Computed properties of KMg4PAs2 (P4/mmm)

KMg4PAs2 was derived from CsMg4PAs2 (P4/mmm) by replacing Cs by K.

Structure relaxed by PBEsol in the program VASP. Relaxed separately: the hybrid HSE06 (VASP), the machine-learned potential MACE-MPA-0 and r2SCAN (VASP).

Computing times, on virtual CPUs of a shared Intel Xeon server
Method | k-points | One run
PBEsol (VASP) | 5×5×2 | 27 s on 1 CPU
r2SCAN (VASP) | 5×5×2 | 80 s on 1 CPU
OFR2 (VASP) | 5×5×2 | 2.1 min on 1 CPU
HSE06 (VASP) | 4×4×2 | 2 min on 8 CPUs
MACE-MPA-0 | n/a | under 1 s on 1 CPU
One run is the wall time to compute the 8-atom cell from scratch, at fixed geometry with those k-points, plus any analysis of its bands, orbitals and charges, which differs between methods. Semilocal runs correct the energies, forces and stresses of HSE06 (VASP) for a coarse k-mesh, and a single run's time leaves them out.

The formation energy's elemental references include orthorhombic P. The HSE06 k-mesh is coarse, which can put its gap about 0.05 eV off.

The crystal is tetragonal (P4/mmm). Its primitive cell in POSCAR format:
KMg4PAs2
1.0
4.3795 0 0
0 4.3795 0
0 0 10.1386
Mg P As K
4 1 2 1
Direct
0 0.5 0.3398
0 0.5 0.6602
0.5 0 0.3398
0.5 0 0.6602
0 0 0.5
0.5 0.5 0.2013
0.5 0.5 0.7987
0 0 0

At 0 K, PBEsol finds no imaginary vibration at the zone centre, though MACE-MPA-0 finds almost no stiffness against one strain.

Band gap (eV): PBEsol gives 1.06, HSE06 gives 1.81, r2SCAN gives 1.54
Formation energy (eV/atom): PBEsol gives −0.621, HSE06 gives −0.745, MACE-MPA-0 gives −0.618, r2SCAN gives −0.791
Volume per atom (Å³): PBEsol gives 24.31, HSE06 gives 24.78, MACE-MPA-0 gives 24.63, r2SCAN gives 24.68
Bulk modulus (GPa): PBEsol gives 29, r2SCAN gives 31
Harmonic-mean electron mass (m_e): HSE06 gives 0.389, r2SCAN gives 0.404
Harmonic-mean hole mass (m_e): PBEsol gives 0.59, HSE06 gives 0.61, r2SCAN gives 0.65
Shear modulus (GPa): PBEsol gives 12, r2SCAN gives 13

In PBEsol the gap is indirect; the valence edge is mainly As p and P p; the conduction edge is mainly Mg p and P s.